Relaxed structures: HfTi3Si8

Shear strain was applied to HfTi3Si8 between [100] and [010]. The strain is the decrease of the right angle between them, in hundredths of a radian. Indices refer to the conventional cell of the ordered crystal (Amm2). Only the atoms relaxed in the strained cells.

HfTi3Si8 (Amm2), +2.25% shear strain between [100] and [010], relaxed in r2SCAN (VASP):
{"group": "C2", "cell": {"a": 3.566, "b": 13.827, "c": 7.166, "beta": 91.29}, "sites": [["Hf", "2a", 0, 0.1041, 0], ["Si", "2a", 0, 0.4407, 0], ["Si", "2a", 0, 0.7555, 0], ["Si", "2b", 0, 0.4373, 0.5], ["Si", "2b", 0, 0.7506, 0.5], ["Si", "4c", 0.0006, 0.2531, 0.7469], ["Si", "4c", 0.0012, 0.553, 0.2579], ["Ti", "2b", 0, 0.106, 0.5], ["Ti", "4c", 0, 0.8969, 0.2512]]}

HfTi3Si8 (Amm2), +2.25% shear strain between [100] and [010], relaxed in PBEsol (VASP):
{"group": "C2", "cell": {"a": 3.557, "b": 13.624, "c": 7.151, "beta": 91.29}, "sites": [["Hf", "2a", 0, 0.1031, 0], ["Si", "2a", 0, 0.4388, 0], ["Si", "2a", 0, 0.7557, 0], ["Si", "2b", 0, 0.4354, 0.5], ["Si", "2b", 0, 0.7504, 0.5], ["Si", "4c", 0.0007, 0.253, 0.7467], ["Si", "4c", 0.0011, 0.555, 0.2584], ["Ti", "2b", 0, 0.105, 0.5], ["Ti", "4c", 0.0001, 0.8977, 0.7484]]}

HfTi3Si8 (Amm2), +4.5% shear strain between [100] and [010], relaxed in r2SCAN (VASP):
{"group": "C2", "cell": {"a": 3.566, "b": 13.827, "c": 7.167, "beta": 92.58}, "sites": [["Hf", "2a", 0, 0.1042, 0], ["Si", "2a", 0, 0.4408, 0], ["Si", "2a", 0, 0.7555, 0], ["Si", "2b", 0, 0.4374, 0.5], ["Si", "2b", 0, 0.7507, 0.5], ["Si", "4c", 0.0013, 0.2531, 0.7468], ["Si", "4c", 0.0023, 0.5528, 0.2578], ["Ti", "2b", 0, 0.1061, 0.5], ["Ti", "4c", 0, 0.8968, 0.2512]]}

HfTi3Si8 (Amm2), +4.5% shear strain between [100] and [010], relaxed in PBEsol (VASP):
{"group": "C2", "cell": {"a": 3.558, "b": 13.624, "c": 7.152, "beta": 92.58}, "sites": [["Hf", "2a", 0, 0.1032, 0], ["Si", "2a", 0, 0.4388, 0], ["Si", "2a", 0, 0.7558, 0], ["Si", "2b", 0, 0.4354, 0.5], ["Si", "2b", 0, 0.7505, 0.5], ["Si", "4c", 0.0015, 0.253, 0.7466], ["Si", "4c", 0.0022, 0.5549, 0.2584], ["Ti", "2b", 0, 0.1051, 0.5], ["Ti", "4c", 0.0001, 0.8977, 0.7485]]}

HfTi3Si8 (Amm2), +6.75% shear strain between [100] and [010], relaxed in r2SCAN (VASP):
{"group": "C2", "cell": {"a": 3.568, "b": 13.827, "c": 7.17, "beta": 93.87}, "sites": [["Hf", "2a", 0, 0.1043, 0], ["Si", "2a", 0, 0.4409, 0], ["Si", "2a", 0, 0.7556, 0], ["Si", "2b", 0, 0.4375, 0.5], ["Si", "2b", 0, 0.7508, 0.5], ["Si", "4c", 0.0019, 0.253, 0.7467], ["Si", "4c", 0.0035, 0.5526, 0.2578], ["Ti", "2b", 0, 0.1062, 0.5], ["Ti", "4c", 0, 0.8967, 0.2512]]}

HfTi3Si8 (Amm2), +6.75% shear strain between [100] and [010], relaxed in PBEsol (VASP):
{"group": "C2", "cell": {"a": 3.559, "b": 13.624, "c": 7.155, "beta": 93.87}, "sites": [["Hf", "2a", 0, 0.1034, 0], ["Si", "2a", 0, 0.4389, 0], ["Si", "2a", 0, 0.756, 0], ["Si", "2b", 0, 0.4355, 0.5], ["Si", "2b", 0, 0.7506, 0.5], ["Si", "4c", 0.0022, 0.2529, 0.7465], ["Si", "4c", 0.0033, 0.5547, 0.2583], ["Ti", "2b", 0, 0.1052, 0.5], ["Ti", "4c", 0.0003, 0.8976, 0.7485]]}
